Relaxed structures: In2Al2S5O

Films of In2Al2S5O with (100) faces were cut to different thicknesses. Each has the bulk's composition, and bare surfaces. Indices refer to the conventional cell of the ordered crystal (C2). The in-plane lattice was held at the bulk's, and all atoms relaxed.

The (100) surface of In2Al2S5O (C2), 4.5 Å film, relaxed in PBEsol:
10
Lattice="6.4131 0 0 0 6.1135 0 0 0 15.9535" pbc="T T F"
S 5.365 0.881 6.338
S 1.953 1.971 6.419
In 4.31 2.914 7.281
Al 0.897 0.068 7.5
O 6.088 4.752 7.977
S 2.881 4.979 7.977
Al 4.865 0.068 8.454
In 1.453 2.914 8.672
S 3.809 1.971 9.534
S 0.397 0.881 9.616

The (100) surface of In2Al2S5O (C2), 9.1 Å film, relaxed in PBEsol:
20
Lattice="6.4131 0 0 0 6.1135 0 0 0 20.4799" pbc="T T F"
S 1.678 2.057 6.421
S 5.203 0.794 6.51
In 3.92 2.677 7.273
Al 0.853 0.155 7.464
S 2.916 4.972 7.743
O 6.188 4.815 7.976
In 1.08 3.303 8.651
Al 4.854 5.923 8.792
S 0.408 1.07 9.52
S 3.65 1.744 9.596
S 4.994 4.801 10.884
S 1.822 4.127 10.96
Al 3.79 2.866 11.688
In 1.15 0.247 11.829
O 2.456 1.759 12.504
S 5.728 1.915 12.737
Al 1.378 3.211 13.016
In 4.724 5.734 13.207
S 3.44 3.85 13.969
S 0.552 5.114 14.059

The (100) surface of In2Al2S5O (C2), 13.6 Å film, relaxed in PBEsol:
30
Lattice="6.4131 0 0 0 6.1135 0 0 0 25.0064" pbc="T T F"
S 1.676 2.071 6.396
S 5.216 0.737 6.48
In 3.948 2.683 7.16
Al 0.879 0.132 7.423
S 2.931 4.97 7.777
O 6.22 4.793 8.011
In 1.163 3.309 8.707
Al 4.899 5.933 8.794
S 0.496 1.039 9.472
S 3.721 1.838 9.507
S 4.857 4.995 10.972
S 1.677 3.954 11.169
Al 3.754 2.924 11.585
In 0.934 0.119 11.815
O 2.556 1.555 12.503
S 5.762 1.979 12.503
In 4.178 0.119 13.191
Al 1.358 2.924 13.421
S 3.435 3.954 13.838
S 0.255 4.995 14.034
S 4.616 1.039 15.535
S 1.39 1.838 15.499
Al 0.213 5.933 16.213
In 3.949 3.309 16.299
O 5.305 4.793 16.995
S 2.181 4.97 17.23
Al 4.232 0.132 17.583
In 1.164 2.683 17.847
S 6.309 0.737 18.527
S 3.436 2.071 18.611

The (100) surface of In2Al2S5O (C2), 18.1 Å film, relaxed in PBEsol:
40
Lattice="6.4131 0 0 0 6.1135 0 0 0 29.5329" pbc="T T F"
S 1.659 2.07 6.397
S 5.197 0.734 6.482
In 3.93 2.678 7.164
Al 0.859 0.131 7.422
S 2.914 4.969 7.775
O 6.203 4.793 8.013
In 1.148 3.312 8.706
Al 4.88 5.924 8.804
S 0.475 1.045 9.47
S 3.705 1.831 9.511
S 4.843 5.006 10.981
S 1.668 3.945 11.164
Al 3.76 2.929 11.58
In 0.957 0.133 11.792
O 2.557 1.545 12.525
S 5.753 1.973 12.526
In 4.207 0.125 13.264
Al 1.364 2.919 13.409
S 3.458 3.929 13.812
S 0.268 5.029 13.989
S 1.311 1.972 15.544
S 4.535 0.872 15.721
Al 0.216 5.975 16.124
In 3.786 3.182 16.269
O 5.436 4.602 17.008
S 2.24 5.03 17.007
In 0.622 3.19 17.741
Al 4.233 5.986 17.953
S 6.325 0.888 18.369
S 3.149 1.949 18.552
S 4.288 4.888 20.022
S 1.105 4.102 20.063
Al 3.113 2.868 20.729
In 0.432 0.255 20.827
O 1.79 1.737 21.52
S 5.079 1.913 21.758
Al 0.72 3.188 22.11
In 4.063 5.735 22.369
S 2.795 3.791 23.051
S 6.334 5.127 23.136
